Relaxed structures: In2GaAs3

In In2GaAs3, a fraction x of the In atoms was replaced by Al. Every composition used one cell of 12 atoms with 4 of these sites, and the atoms and the lattice relaxed.

Al3InGa2As6 (P1), relaxed in PBEsol (GPAW):
12
Lattice="-2.0325 6.0985 2.8732 -2.0325 -6.0991 2.8746 4.0647 -0.0007 5.7476" pbc="T T T"
As -1.941 2.04 2.815
As -2.038 -1.928 2.943
As -2.041 5.995 2.925
Al 0.004 -2.005 4.31
Al 0.005 2.03 4.311
As -0.09 -4.065 5.67
As 0.007 0.008 5.753
As 0.005 4.048 5.758
In 2.029 -4.062 7.186
Ga -2.032 -0.034 7.183
Ga 2.03 0.009 7.188
Al 2.028 4.057 7.181
